Relaxed structures: SnPtS2Te2

A uniaxial stress strained SnPtS2Te2 along [100]. Positive strain is tensile. Indices refer to the conventional cell of the ordered crystal (P2/m). The atoms and the rest of the lattice relaxed, so that the only stress is the imposed one.

SnPtS2Te2 (P2/m), relaxed in rVV10 (our DFT code) (doubtful: it relaxed to a cell whose proportions differ from the given one's by over 8%):
{"group": "P2/m", "cell": {"a": 5.806, "b": 3.988, "c": 6.764, "beta": 95.56}, "sites": [["Pt", "1a", 0, 0, 0], ["S", "2m", 0.2235, 0, 0.7116], ["Sn", "1f", 0, 0.5, 0.5], ["Te", "2n", 0.2832, 0.5, 0.1652]]}

SnPtS2Te2 (P2/m), relaxed in LDA (VASP) (doubtful: it relaxed to a cell whose proportions differ from the given one's by over 8%):
{"group": "P2/m", "cell": {"a": 5.489, "b": 3.902, "c": 6.619, "beta": 95.66}, "sites": [["Pt", "1a", 0, 0, 0], ["S", "2m", 0.2291, 0, 0.7127], ["Sn", "1f", 0, 0.5, 0.5], ["Te", "2n", 0.2908, 0.5, 0.1633]]}

SnPtS2Te2 (P2/m), relaxed in r2SCAN+rVV10+SOC (our DFT code):
{"group": "P2/m", "cell": {"a": 6.174, "b": 3.857, "c": 6.58, "beta": 97.47}, "sites": [["Pt", "1a", 0, 0, 0], ["S", "2m", 0.2082, 0, 0.7171], ["Sn", "1f", 0, 0.5, 0.5], ["Te", "2n", 0.265, 0.5, 0.1746]]}

SnPtS2Te2 (P2/m), relaxed in HSE06+D3(BJ) (our DFT code):
{"group": "P2/m", "cell": {"a": 5.76, "b": 3.834, "c": 6.495, "beta": 95.88}, "sites": [["Pt", "1a", 0, 0, 0], ["S", "2m", 0.221, 0, 0.7097], ["Sn", "1f", 0, 0.5, 0.5], ["Te", "2n", 0.2784, 0.5, 0.1687]]}

SnPtS2Te2 (P2/m), relaxed in optB88-vdW (CP2K):
{"group": "P2/m", "cell": {"a": 5.981, "b": 3.973, "c": 6.736, "beta": 95.8}, "sites": [["Pt", "1a", 0, 0, 0], ["S", "2m", 0.2185, 0, 0.7138], ["Sn", "1f", 0, 0.5, 0.5], ["Te", "2n", 0.2759, 0.5, 0.167]]}

SnPtS2Te2 (P2/m), -1.2% uniaxial strain along [100], relaxed in r2SCAN+D3(BJ) (our DFT code):
{"group": "P2/m", "cell": {"a": 6.077, "b": 3.86, "c": 6.58, "beta": 96.61}, "sites": [["Pt", "1a", 0, 0, 0], ["S", "2m", 0.2109, 0, 0.7134], ["Sn", "1f", 0, 0.5, 0.5], ["Te", "2n", 0.2675, 0.5, 0.1713]]}

SnPtS2Te2 (P2/m), -1.2% uniaxial strain along [100], relaxed in rVV10 (our DFT code) (doubtful: it relaxed to a cell whose proportions differ from the given one's by over 8%):
{"group": "P2/m", "cell": {"a": 5.738, "b": 3.999, "c": 6.78, "beta": 95.37}, "sites": [["Pt", "1a", 0, 0, 0], ["S", "2m", 0.2255, 0, 0.7111], ["Sn", "1f", 0, 0.5, 0.5], ["Te", "2n", 0.2853, 0.5, 0.1642]]}

SnPtS2Te2 (P2/m), -1.2% uniaxial strain along [100], relaxed in LDA (VASP) (doubtful: it relaxed to a cell whose proportions differ from the given one's by over 8%):
{"group": "P2/m", "cell": {"a": 5.423, "b": 3.912, "c": 6.64, "beta": 95.56}, "sites": [["Pt", "1a", 0, 0, 0], ["S", "2m", 0.2311, 0, 0.7125], ["Sn", "1f", 0, 0.5, 0.5], ["Te", "2n", 0.2931, 0.5, 0.1628]]}

SnPtS2Te2 (P2/m), -1.2% uniaxial strain along [100], relaxed in r2SCAN+rVV10+SOC (our DFT code):
{"group": "P2/m", "cell": {"a": 6.098, "b": 3.864, "c": 6.587, "beta": 96.9}, "sites": [["Pt", "1a", 0, 0, 0], ["S", "2m", 0.2102, 0, 0.7151], ["Sn", "1f", 0, 0.5, 0.5], ["Te", "2n", 0.2672, 0.5, 0.1722]]}

SnPtS2Te2 (P2/m), -1.2% uniaxial strain along [100], relaxed in HSE06+D3(BJ) (our DFT code):
{"group": "P2/m", "cell": {"a": 5.697, "b": 3.843, "c": 6.504, "beta": 95.78}, "sites": [["Pt", "1a", 0, 0, 0], ["S", "2m", 0.2227, 0, 0.7092], ["Sn", "1f", 0, 0.5, 0.5], ["Te", "2n", 0.2805, 0.5, 0.1683]]}

SnPtS2Te2 (P2/m), -1.2% uniaxial strain along [100], relaxed in optB88-vdW (CP2K):
{"group": "P2/m", "cell": {"a": 5.906, "b": 3.983, "c": 6.75, "beta": 95.56}, "sites": [["Pt", "1a", 0, 0, 0], ["S", "2m", 0.2206, 0, 0.713], ["Sn", "1f", 0, 0.5, 0.5], ["Te", "2n", 0.2783, 0.5, 0.1658]]}

SnPtS2Te2 (P2/m), -2.4% uniaxial strain along [100], relaxed in r2SCAN+D3(BJ) (our DFT code):
{"group": "P2/m", "cell": {"a": 6.003, "b": 3.868, "c": 6.587, "beta": 96.08}, "sites": [["Pt", "1a", 0, 0, 0], ["S", "2m", 0.2128, 0, 0.7114], ["Sn", "1f", 0, 0.5, 0.5], ["Te", "2n", 0.2696, 0.5, 0.169]]}

SnPtS2Te2 (P2/m), -2.4% uniaxial strain along [100], relaxed in rVV10 (our DFT code) (doubtful: it relaxed to a cell whose proportions differ from the given one's by over 8%):
{"group": "P2/m", "cell": {"a": 5.668, "b": 4.011, "c": 6.798, "beta": 95.21}, "sites": [["Pt", "1a", 0, 0, 0], ["S", "2m", 0.2274, 0, 0.7106], ["Sn", "1f", 0, 0.5, 0.5], ["Te", "2n", 0.2874, 0.5, 0.1634]]}

SnPtS2Te2 (P2/m), -2.4% uniaxial strain along [100], relaxed in LDA (VASP) (doubtful: it relaxed to a cell whose proportions differ from the given one's by over 8%):
{"group": "P2/m", "cell": {"a": 5.357, "b": 3.922, "c": 6.663, "beta": 95.48}, "sites": [["Pt", "1a", 0, 0, 0], ["S", "2m", 0.233, 0, 0.7124], ["Sn", "1f", 0, 0.5, 0.5], ["Te", "2n", 0.2956, 0.5, 0.1624]]}

SnPtS2Te2 (P2/m), -2.4% uniaxial strain along [100], relaxed in r2SCAN+rVV10+SOC (our DFT code):
{"group": "P2/m", "cell": {"a": 6.024, "b": 3.872, "c": 6.595, "beta": 96.36}, "sites": [["Pt", "1a", 0, 0, 0], ["S", "2m", 0.2121, 0, 0.7131], ["Sn", "1f", 0, 0.5, 0.5], ["Te", "2n", 0.2693, 0.5, 0.1699]]}

SnPtS2Te2 (P2/m), -2.4% uniaxial strain along [100], relaxed in HSE06+D3(BJ) (our DFT code):
{"group": "P2/m", "cell": {"a": 5.628, "b": 3.854, "c": 6.514, "beta": 95.53}, "sites": [["Pt", "1a", 0, 0, 0], ["S", "2m", 0.2248, 0, 0.7082], ["Sn", "1f", 0, 0.5, 0.5], ["Te", "2n", 0.2824, 0.5, 0.1672]]}

SnPtS2Te2 (P2/m), -2.4% uniaxial strain along [100], relaxed in optB88-vdW (CP2K):
{"group": "P2/m", "cell": {"a": 5.834, "b": 3.992, "c": 6.763, "beta": 95.32}, "sites": [["Pt", "1a", 0, 0, 0], ["S", "2m", 0.2227, 0, 0.7123], ["Sn", "1f", 0, 0.5, 0.5], ["Te", "2n", 0.2806, 0.5, 0.1647]]}

SnPtS2Te2 (P2/m), -3.6% uniaxial strain along [100], relaxed in r2SCAN+D3(BJ) (our DFT code):
{"group": "P2/m", "cell": {"a": 5.929, "b": 3.877, "c": 6.595, "beta": 95.92}, "sites": [["Pt", "1a", 0, 0, 0], ["S", "2m", 0.2148, 0, 0.7108], ["Sn", "1f", 0, 0.5, 0.5], ["Te", "2n", 0.272, 0.5, 0.1683]]}

SnPtS2Te2 (P2/m), -3.6% uniaxial strain along [100], relaxed in rVV10 (our DFT code) (doubtful: it relaxed to a cell whose proportions differ from the given one's by over 8%):
{"group": "P2/m", "cell": {"a": 5.599, "b": 4.024, "c": 6.818, "beta": 95.06}, "sites": [["Pt", "1a", 0, 0, 0], ["S", "2m", 0.2294, 0, 0.7102], ["Sn", "1f", 0, 0.5, 0.5], ["Te", "2n", 0.2894, 0.5, 0.1625]]}

SnPtS2Te2 (P2/m), -3.6% uniaxial strain along [100], relaxed in LDA (VASP) (doubtful: it relaxed to a cell whose proportions differ from the given one's by over 8%):
{"group": "P2/m", "cell": {"a": 5.291, "b": 3.931, "c": 6.69, "beta": 95.38}, "sites": [["Pt", "1a", 0, 0, 0], ["S", "2m", 0.2348, 0, 0.7124], ["Sn", "1f", 0, 0.5, 0.5], ["Te", "2n", 0.2983, 0.5, 0.1619]]}

SnPtS2Te2 (P2/m), -3.6% uniaxial strain along [100], relaxed in r2SCAN+rVV10+SOC (our DFT code):
{"group": "P2/m", "cell": {"a": 5.95, "b": 3.881, "c": 6.603, "beta": 96.16}, "sites": [["Pt", "1a", 0, 0, 0], ["S", "2m", 0.2141, 0, 0.7123], ["Sn", "1f", 0, 0.5, 0.5], ["Te", "2n", 0.2716, 0.5, 0.169]]}

SnPtS2Te2 (P2/m), -3.6% uniaxial strain along [100], relaxed in HSE06+D3(BJ) (our DFT code):
{"group": "P2/m", "cell": {"a": 5.559, "b": 3.864, "c": 6.526, "beta": 95.37}, "sites": [["Pt", "1a", 0, 0, 0], ["S", "2m", 0.2269, 0, 0.7075], ["Sn", "1f", 0, 0.5, 0.5], ["Te", "2n", 0.2847, 0.5, 0.1665]]}

SnPtS2Te2 (P2/m), -3.6% uniaxial strain along [100], relaxed in optB88-vdW (CP2K):
{"group": "P2/m", "cell": {"a": 5.763, "b": 4.003, "c": 6.78, "beta": 95.12}, "sites": [["Pt", "1a", 0, 0, 0], ["S", "2m", 0.2248, 0, 0.7118], ["Sn", "1f", 0, 0.5, 0.5], ["Te", "2n", 0.2829, 0.5, 0.1637]]}

SnPtS2Te2 (P2/m), -3.6% uniaxial strain along [100], other dimensions held, relaxed in r2SCAN+D3(BJ) (our DFT code):
{"group": "P2/m", "cell": {"a": 5.93, "b": 3.853, "c": 6.571, "beta": 96.9}, "sites": [["Pt", "1a", 0, 0, 0], ["S", "2m", 0.2155, 0, 0.7141], ["Sn", "1f", 0, 0.5, 0.5], ["Te", "2n", 0.2742, 0.5, 0.1728]]}

SnPtS2Te2 (P2/m), -3.6% uniaxial strain along [100], other dimensions held, relaxed in rVV10 (our DFT code) (doubtful: it relaxed to a cell whose proportions differ from the given one's by over 8%):
{"group": "P2/m", "cell": {"a": 5.599, "b": 3.988, "c": 6.762, "beta": 95.37}, "sites": [["Pt", "1a", 0, 0, 0], ["S", "2m", 0.2307, 0, 0.7106], ["Sn", "1f", 0, 0.5, 0.5], ["Te", "2n", 0.2915, 0.5, 0.1649]]}

SnPtS2Te2 (P2/m), -3.6% uniaxial strain along [100], other dimensions held, relaxed in LDA (VASP) (doubtful: it relaxed to a cell whose proportions differ from the given one's by over 8%):
{"group": "P2/m", "cell": {"a": 5.292, "b": 3.902, "c": 6.617, "beta": 95.48}, "sites": [["Pt", "1a", 0, 0, 0], ["S", "2m", 0.2372, 0, 0.7117], ["Sn", "1f", 0, 0.5, 0.5], ["Te", "2n", 0.3001, 0.5, 0.1637]]}

SnPtS2Te2 (P2/m), -3.6% uniaxial strain along [100], other dimensions held, relaxed in r2SCAN+rVV10+SOC (our DFT code):
{"group": "P2/m", "cell": {"a": 5.951, "b": 3.857, "c": 6.578, "beta": 97.13}, "sites": [["Pt", "1a", 0, 0, 0], ["S", "2m", 0.215, 0, 0.7156], ["Sn", "1f", 0, 0.5, 0.5], ["Te", "2n", 0.2738, 0.5, 0.1735]]}

SnPtS2Te2 (P2/m), -3.6% uniaxial strain along [100], other dimensions held, relaxed in HSE06+D3(BJ) (our DFT code):
{"group": "P2/m", "cell": {"a": 5.559, "b": 3.833, "c": 6.492, "beta": 95.79}, "sites": [["Pt", "1a", 0, 0, 0], ["S", "2m", 0.2278, 0, 0.7089], ["Sn", "1f", 0, 0.5, 0.5], ["Te", "2n", 0.287, 0.5, 0.1688]]}

SnPtS2Te2 (P2/m), -3.6% uniaxial strain along [100], other dimensions held, relaxed in optB88-vdW (CP2K):
{"group": "P2/m", "cell": {"a": 5.763, "b": 3.973, "c": 6.734, "beta": 95.61}, "sites": [["Pt", "1a", 0, 0, 0], ["S", "2m", 0.2257, 0, 0.7128], ["Sn", "1f", 0, 0.5, 0.5], ["Te", "2n", 0.2848, 0.5, 0.1665]]}
